Crystal record: BeZn4STe4 (I-4)

BeZn4STe4 was derived from HgZn4STe4 (I-4; itself made from ZnTe by substitution) by replacing Hg by Mg, then replacing Mg by Be.

The geometry is from r2SCAN (our DFT code, 500 eV cutoff) under symmetry constraints. Single-point runs followed with the hybrid HSE06 (VASP). Values from PBEsol (our DFT code) follow a separate relaxation.

Computing times, on virtual CPUs of a shared AMD EPYC server
Method | k-points | One run
r2SCAN (our DFT code) | 5×5×5 | 80 s on 1 CPU
PBEsol (our DFT code) | 5×5×5 | 52 s on 1 CPU
r2SCAN+D3(BJ) (our DFT code) | 5×5×5 | 58 s on 1 CPU
rMGGAC (VASP) | 5×5×5 | not given
HISS (our DFT code) | 3×3×3 | 84 s on 1 CPU
HSE06 (VASP) | 3×3×3 | not given
One run is the wall time to compute the 10-atom cell from scratch, at fixed geometry with those k-points, plus any analysis of its bands, orbitals and charges, which differs between methods.

Spin-orbit coupling is left out of the properties listed below, though the crystal holds Te. The formation energy's elemental references include the S8 molecule.

The crystal is tetragonal (I-4). Its primitive cell in extended XYZ format, in Å:
10
Lattice="-4.6399 4.6399 2.941 4.6399 -4.6399 2.941 4.6399 4.6399 -2.941" pbc="T T T"
S 0 0 0
Zn 3.778 2.887 1.616
Zn 2.887 5.501 -1.616
Zn 1.753 -0.862 1.325
Zn 0.862 1.753 4.557
Te 1.819 3.762 0.088
Te 5.517 1.819 -0.088
Te -0.878 2.821 2.853
Te 2.821 0.878 3.029
Be 0 4.64 1.471

Be has 4 Te at 2.45 Å; Zn has 1 S at 2.36 and 3 Te at 2.63 to 2.66 Å.

Property | r2SCAN | HSE06 | PBEsol
Band gap (eV) | 2.27 | 2.72 | 1.74
Formation energy (eV/atom) | −0.614 | n/a | −0.462
Volume per atom (Å³) | 25.33 | n/a | 24.73
Mean static permittivity | 9.9 | n/a | 10.7
Bulk modulus (GPa) | n/a | n/a | 57
Harmonic-mean electron mass (m_e) | 0.149 | n/a | 0.124

In r2SCAN the gap is direct; the valence edge is mainly Te p; the conduction edge is mainly Zn s and Te s.

At 0 K, r2SCAN finds no imaginary vibration at the zone centre.